Computed properties of Ca2AgZn (P4/mmm)

Ca2AgZn was built from Ca2AgIn (Pmm2) by replacing In by Zn.

Method
Our DFT code relaxed the cell in r2SCAN, with our DFT code's soft PAW datasets, plane waves to 500 eV, Gaussian smearing of 0.1 eV. A copy was also relaxed with the hybrid HSE06 (our DFT code).

Computing times, on virtual CPUs of a shared AMD EPYC server
Method | k-points | One run
r2SCAN (our DFT code) | 10×7×7 | 36 s on 1 CPU
MS0 (VASP) | 10×7×7 | not given
r2SCAN+SOC (our DFT code) | 10×7×7 | 67 s on 1 CPU
HSEsol (our DFT code) | 8×6×6 | 89 s on 2 CPUs
HSE06 (our DFT code) | 8×6×6 | 92 s on 2 CPUs
One run is the wall time to compute the 4-atom cell from scratch, at fixed geometry with those k-points, plus any analysis of its bands, orbitals and charges, which differs between methods.

The plasma energy is the unscreened one, from the bands' slopes on the Fermi surface, which was sampled on a fine grid of its own, and not on the k-mesh. It is not the plasmon's energy, which is shifted by transitions between bands. Among metals that have been measured, Drude fits to optical data mostly come within 10% of such values for simple and noble metals. They are up to about 40% lower for transition metals and their compounds, and lower still for strongly correlated ones. The mean over directions is a root mean square. The resistivity is only the part that phonons cause in a perfect, ordered crystal, by the Boltzmann equation with harmonic phonons and no thermal expansion. In tests, half of 74 compounds measured 1.1 to 2 times r2SCAN's value, or 1.2 to 2.1 times PBEsol's, in part from their defects. A quarter measured more, carbides often several times as much, and a few about a third less than was computed. The mean over directions is the inverse of the mean conductivity, and is near a polycrystal's value. HSE06 tends to make a metal's bands too wide and its moments too large, so a GGA is often nearer to measurement.

Structure
The crystal is tetragonal (P4/mmm). Its primitive cell in extended XYZ format, in Å:
4
Lattice="3.6515 0 0 0 5.2033 0 0 0 5.2033" pbc="T T T"
Ca 0 0 5.187
Ca 0 2.602 2.585
Ag 1.826 0 2.585
Zn 1.826 2.602 5.187

Stability
At 0 K, r2SCAN finds no imaginary vibration in a supercell of 64 atoms.

Properties
Property | Method and value
Formation energy (eV/atom) | r2SCAN gives −0.241, HSE06 gives −0.219
Volume per atom (Å³) | r2SCAN gives 24.71, HSE06 gives 25.95
Resistivity from phonons at 300 K (mean over directions), in μΩ cm | r2SCAN gives 13.4
Drude plasma energy (mean over directions), in eV | r2SCAN gives 6.19

It has no band gap in r2SCAN. It has none in HSEsol or HSE06 either. LDA in the program GPAW disagrees on the volume per atom, giving 22.61 Å³.